Computed properties of WPtSe2Te2 (P-3m1)

WPtSe2Te2 was modelled from TaPtSe2Te2 (P-3m1; itself made from PtSe2 by substitution) by replacing Ta by W.

Method
The geometry is from r2SCAN+rVV10 (our DFT code, 500 eV cutoff) under symmetry constraints. Values from rVV10 (our DFT code) follow a separate relaxation.

Computing times, on virtual CPUs of a shared AMD EPYC server
Method | k-points | One run
r2SCAN+rVV10 (our DFT code) | 11×11×3 | 49 s on 1 CPU
r2SCAN+rVV10 (VASP) | 11×11×3 | not given
rVV10 (our DFT code) | 11×11×3 | 35 s on 1 CPU
r2SCAN+rVV10 (VASP, second run) | 11×11×3 | not given
HLE17 (VASP) | 11×11×3 | not given
HSE06 (our DFT code) | 10×10×3 | 34 s on 6 CPUs
One run is the wall time to compute the 6-atom cell from scratch, at fixed geometry with those k-points, plus any analysis of its bands, orbitals and charges, which differs between methods.

A machine-learned potential finds that this structure, once disturbed, distorts and gains at least 96 meV per atom.

Properties
Property | r2SCAN+rVV10 | rVV10
Formation energy (eV/atom) | −0.148 | −0.056
Volume per atom (Å³) | 24.01 | 24.69
Bulk modulus (GPa) | 40 | 43
Shear modulus (GPa) | 24 | 23
Highest TO phonon at Γ (cm⁻¹) | n/a | 214

It has no band gap in r2SCAN+rVV10. It has none in HSE06 either.

Stability
At 0 K, rVV10 finds no imaginary vibration at the zone centre.

Structure
data_WPtSe2Te2
_symmetry_space_group_name_H-M 'P-3m1'
_symmetry_Int_Tables_number 164
_cell_length_a 3.645
_cell_length_b 3.645
_cell_length_c 12.518
_cell_angle_alpha 90
_cell_angle_beta 90
_cell_angle_gamma 120
loop_
_atom_site_label
_atom_site_fract_x
_atom_site_fract_y
_atom_site_fract_z
Se1 0.6667 0.3333 0.3922
Te1 0.3333 0.6667 0.1405
W1 0 0 0
Pt1 0 0 0.5

Pt has 6 Se at 2.50 Å.